SrLiSn (P63/mmc)

This crystal was derived from SrGaSn (P63/mmc) by replacing Ga by Li.

VASP relaxed the cell in PBEsol, with PBE PAW potentials (Li_sv, Sr_sv, Sn_d), a 520 eV cutoff, Gaussian smearing of 0.1 eV. A copy was also relaxed with the machine-learned potential MACE-MPA-0.

Computing times, on virtual CPUs of a shared server
Method | k-points | One run
PBEsol (VASP) | 8×8×2 | 2.5 min on 4 CPUs
MACE-MPA-0 | n/a | under 1 s on 1 CPU
One run is the wall time to compute the 12-atom cell from scratch, at fixed geometry with those k-points, plus any analysis of its bands, orbitals and charges, which differs between methods.

The cell's proportions changed by 38% as it relaxed. The density of states is a broadened average over interpolated bands, and can be 20% or more from the value at the Fermi level itself.

The crystal is hexagonal (P63/mmc). Its primitive cell in POSCAR format:
SrLiSn
1.0
5.057 0 0
-2.5285 4.3795 0
0 0 14.8043
Li Sr Sn
4 4 4
Direct
0.6667 0.3333 0.8787
0.3333 0.6667 0.3787
0.6667 0.3333 0.6213
0.3333 0.6667 0.1213
0 0 0
0 0 0.25
0 0 0.5
0 0 0.75
0.3333 0.6667 0.6369
0.6667 0.3333 0.1369
0.6667 0.3333 0.3631
0.3333 0.6667 0.8631

Property | Method and value
Formation energy (eV/atom) | PBEsol gives −0.578, MACE-MPA-0 gives −0.532
Volume per atom (Å³) | PBEsol gives 27.32, MACE-MPA-0 gives 28.96
Bulk modulus (GPa) | MACE-MPA-0 gives 23
Density of states within 0.4 eV of E_F (states/eV per atom) | PBEsol gives 0.23

It has no band gap in PBEsol, and the states at the Fermi level are mainly Sn p and Sr d.

At 0 K, MACE-MPA-0 finds a vibration that is very soft or unstable.